Relaxed structures: HfNiAuAl

One point defect at a time was put into HfNiAuAl: Al vacancy (next to 6 Ni); Hf vacancy; Au vacancy. The perfect cell has 32 atoms. Its lattice was held, and the atoms relaxed.

HfNiAuAl (P-3m1), relaxed in r2SCAN+SOC:
{"group": "P-3m1", "cell": {"a": 4.236, "c": 8.319}, "sites": [["Al", "1a", 0, 0, 0], ["Al", "1b", 0, 0, 0.5], ["Au", "2d", "1/3", "2/3", 0.6001], ["Hf", "2d", "1/3", "2/3", 0.2268], ["Ni", "2d", "1/3", "2/3", 0.9236]]}

A neutral Al vacancy (next to 6 Ni) in HfNiAuAl (P-3m1), 32-atom cell, relaxed in r2SCAN:
{"group": "P-3m1", "cell": {"a": 8.482, "c": 8.338}, "sites": [["Al", "1b", 0, 0, 0.5], ["Al", "3e", 0, 0.5, 0], ["Al", "3f", 0, 0.5, 0.5], ["Au", "2d", "1/3", "2/3", 0.6007], ["Au", "6i", 0.1661, 0.3323, 0.3987], ["Hf", "2d", "1/3", "2/3", 0.2243], ["Hf", "6i", 0.1646, 0.3293, 0.7779], ["Ni", "2d", "1/3", "2/3", 0.9204], ["Ni", "6i", 0.1705, 0.3411, 0.0774]]}

A neutral Al vacancy (next to 6 Ni) in HfNiAuAl (P-3m1), 32-atom cell, relaxed in PBEsol:
{"group": "P-3m1", "cell": {"a": 8.463, "c": 8.264}, "sites": [["Al", "1b", 0, 0, 0.5], ["Al", "3e", 0, 0.5, 0], ["Al", "3f", 0, 0.5, 0.5], ["Au", "2d", "1/3", "2/3", 0.6004], ["Au", "6i", 0.1663, 0.3325, 0.3999], ["Hf", "2d", "1/3", "2/3", 0.2253], ["Hf", "6i", 0.1644, 0.3288, 0.777], ["Ni", "2d", "1/3", "2/3", 0.9204], ["Ni", "6i", 0.1701, 0.3401, 0.0783]]}

A neutral Hf vacancy in HfNiAuAl (P-3m1), 32-atom cell, relaxed in r2SCAN:
{"group": "P3m1", "cell": {"a": 8.482, "c": 8.338}, "sites": [["Al", "1c", "2/3", "1/3", 0.5014], ["Al", "1c", "2/3", "1/3", 0.9982], ["Al", "3d", 0.1691, 0.3381, 0.5141], ["Al", "3d", 0.1708, 0.3415, 0.9903], ["Au", "1a", 0, 0, 0.5952], ["Au", "1b", "1/3", "2/3", 0.4015], ["Au", "3d", 0.3316, 0.1658, 0.3984], ["Au", "3d", 0.5017, 0.0035, 0.6014], ["Hf", "1a", 0, 0, 0.2216], ["Hf", "3d", 0.0049, 0.5024, 0.2238], ["Hf", "3d", 0.3339, 0.1669, 0.7747], ["Ni", "1a", 0, 0, 0.9216], ["Ni", "1b", "1/3", "2/3", 0.0753], ["Ni", "3d", 0.331, 0.1655, 0.0774], ["Ni", "3d", 0.5062, 0.0124, 0.9239]]}

A neutral Hf vacancy in HfNiAuAl (P-3m1), 32-atom cell, relaxed in PBEsol:
{"group": "P3m1", "cell": {"a": 8.463, "c": 8.264}, "sites": [["Al", "1c", "2/3", "1/3", 0.5008], ["Al", "1c", "2/3", "1/3", 0.9994], ["Al", "3d", 0.169, 0.338, 0.5148], ["Al", "3d", 0.1707, 0.3414, 0.9889], ["Au", "1a", 0, 0, 0.5947], ["Au", "1b", "1/3", "2/3", 0.4014], ["Au", "3d", 0.3313, 0.1657, 0.399], ["Au", "3d", 0.5015, 0.003, 0.6011], ["Hf", "1a", 0, 0, 0.2224], ["Hf", "3d", 0.0046, 0.5023, 0.2251], ["Hf", "3d", 0.3342, 0.1671, 0.7737], ["Ni", "1a", 0, 0, 0.9209], ["Ni", "1b", "1/3", "2/3", 0.0746], ["Ni", "3d", 0.331, 0.1655, 0.078], ["Ni", "3d", 0.5062, 0.0124, 0.9235]]}

A neutral Au vacancy in HfNiAuAl (P-3m1), 32-atom cell, relaxed in r2SCAN:
{"group": "P3m1", "cell": {"a": 8.482, "c": 8.338}, "sites": [["Al", "1a", 0, 0, 0.0094], ["Al", "1a", 0, 0, 0.5053], ["Al", "3d", 0.0014, 0.5007, 0.0068], ["Al", "3d", 0.5084, 0.0167, 0.4832], ["Au", "1b", "1/3", "2/3", 0.5952], ["Au", "3d", 0.1653, 0.3306, 0.4007], ["Au", "3d", 0.3387, 0.1693, 0.5998], ["Hf", "1b", "1/3", "2/3", 0.23], ["Hf", "1c", "2/3", "1/3", 0.7673], ["Hf", "3d", 0.1667, 0.3333, 0.7747], ["Hf", "3d", 0.3509, 0.1755, 0.2302], ["Ni", "1b", "1/3", "2/3", 0.9239], ["Ni", "1c", "2/3", "1/3", 0.0753], ["Ni", "3d", 0.1652, 0.3303, 0.0776], ["Ni", "3d", 0.3318, 0.1659, 0.9249]]}

A neutral Au vacancy in HfNiAuAl (P-3m1), 32-atom cell, relaxed in PBEsol:
{"group": "P3m1", "cell": {"a": 8.463, "c": 8.264}, "sites": [["Al", "1c", "2/3", "1/3", 0.01], ["Al", "1c", "2/3", "1/3", 0.5036], ["Al", "3d", 0.166, 0.332, 0.0064], ["Al", "3d", 0.1764, 0.3528, 0.4815], ["Au", "1a", 0, 0, 0.5939], ["Au", "3d", 0.0044, 0.5022, 0.6004], ["Au", "3d", 0.3353, 0.1677, 0.4019], ["Hf", "1a", 0, 0, 0.2302], ["Hf", "1b", "1/3", "2/3", 0.7681], ["Hf", "3d", 0.0162, 0.5081, 0.2311], ["Hf", "3d", 0.3326, 0.1663, 0.7738], ["Ni", "1a", 0, 0, 0.9227], ["Ni", "1b", "1/3", "2/3", 0.0768], ["Ni", "3d", 0.3363, 0.1681, 0.0785], ["Ni", "3d", 0.5008, 0.0017, 0.9247]]}

A neutral Au vacancy in HfNiAuAl (P-3m1), 32-atom cell, relaxed in r2SCAN+SOC:
{"group": "P3m1", "cell": {"a": 8.472, "c": 8.319}, "sites": [["Al", "1c", "2/3", "1/3", 0.495], ["Al", "1c", "2/3", "1/3", 0.9915], ["Al", "3d", 0.1661, 0.3322, 0.9933], ["Al", "3d", 0.1749, 0.3498, 0.5153], ["Au", "1a", 0, 0, 0.4053], ["Au", "3d", 0.005, 0.5025, 0.4009], ["Au", "3d", 0.3355, 0.1678, 0.5987], ["Hf", "1a", 0, 0, 0.7695], ["Hf", "1b", "1/3", "2/3", 0.2337], ["Hf", "3d", 0.0169, 0.5084, 0.7695], ["Hf", "3d", 0.3331, 0.1665, 0.2262], ["Ni", "1a", 0, 0, 0.0764], ["Ni", "1b", "1/3", "2/3", 0.9237], ["Ni", "3d", 0.3364, 0.1682, 0.922], ["Ni", "3d", 0.5007, 0.0015, 0.0756]]}
